Relaxed structures: Ni6MnO8

In Ni6MnO8, every Ni atom was replaced by Co, Zn or Pd. Each began in the structure of Ni6MnO8, and the atoms and the lattice relaxed within its symmetry.

Zn6MnO8 (Fm-3m), spin-polarized, relaxed in PBE (VASP):
{"group": "Fm-3m", "cell": {"a": 8.616}, "sites": [["Mn", "4a", 0, 0, 0], ["O", "8c", 0.25, 0.25, 0.25], ["O", "24e", 0, 0, 0.2239], ["Zn", "24d", 0, 0.25, 0.25]]}

Pd6MnO8 (Fm-3m), held on the lattice of Ni6MnO8, spin-polarized, relaxed in PBE (VASP):
{"group": "Fm-3m", "cell": {"a": 8.394}, "sites": [["Mn", "4a", 0, 0, 0], ["O", "8c", 0.25, 0.25, 0.25], ["O", "24e", 0, 0, 0.2264], ["Pd", "24d", 0, 0.25, 0.25]]}
